Tetragonal KRb3Cu2Au2Cl4Br8 from first principles

This crystal was derived from Rb2CuAuCl2Br4 (I4/mmm) by replacing 25% of the Rb by K in an ordered pattern.

Method
The geometry is from HSE06 (VASP, 500 eV cutoff) under symmetry constraints. Values from r2SCAN (VASP) and the machine-learned potential MACE-MPA-0+D3(BJ) follow a separate relaxation.

Computing times, on virtual CPUs of a shared Intel Xeon server
Method | k-points | One run
HSE06 (VASP) | 2×2×2 | not given
r2SCAN (VASP) | 3×3×2 | not given
TASK (GPAW) | 3×3×2 | 5.6 min on 6 CPUs
r2SCANh (VASP) | 2×2×1 | not given
MACE-MPA-0+D3(BJ) | n/a | under 1 s on 1 CPU
One run is the wall time to compute the 20-atom cell from scratch, at fixed geometry with those k-points, plus any analysis of its bands, orbitals and charges, which differs between methods. Semilocal runs correct the energies, forces and stresses of HSE06 (VASP) for a coarse k-mesh, and a single run's time leaves them out.

A machine-learned potential finds that this structure, once disturbed, distorts and gains at least 8 meV per atom. The formation energy's elemental references include the Br2 molecule. The HSE06 k-mesh is coarse, which can put its gap about 0.05 eV off.

Properties
Property | Method and value
Band gap (eV) | HSE06 gives 1.20, r2SCAN gives 0.41
Formation energy (eV/atom) | HSE06 gives −1.070, r2SCAN gives −1.197, MACE-MPA-0+D3(BJ) gives −1.163
Volume per atom (Å³) | HSE06 gives 31.71, r2SCAN gives 29.86, MACE-MPA-0+D3(BJ) gives 29.86
Harmonic-mean electron mass (m_e) | r2SCAN gives 0.234

In HSE06 the conduction edge is mainly Br p and Au d. In VASP, PBEsol gives a band gap of 0.39 eV (while in GPAW it gives 0.30 eV).

Stability
At 0 K, MACE-MPA-0+D3(BJ) finds it unstable, with imaginary vibration at the zone centre (down to 31i cm⁻¹).

Structure
Tetragonal, P-4m2 (No. 115), with a = 7.633 Å, c = 10.886 Å
Cl 2g (0, 1/2, 0.4465), 2g (0, 1/2, 0.0524)
Cu 2g (0, 1/2, 0.2495)
Br 8l (0.271, 0.227, 0.2527)
K 1d (0, 0, 1/2)
Rb 1b (1/2, 1/2, 0), 1c (1/2, 1/2, 1/2), 1a (0, 0, 0)
Au 2g (1/2, 0, 0.2521)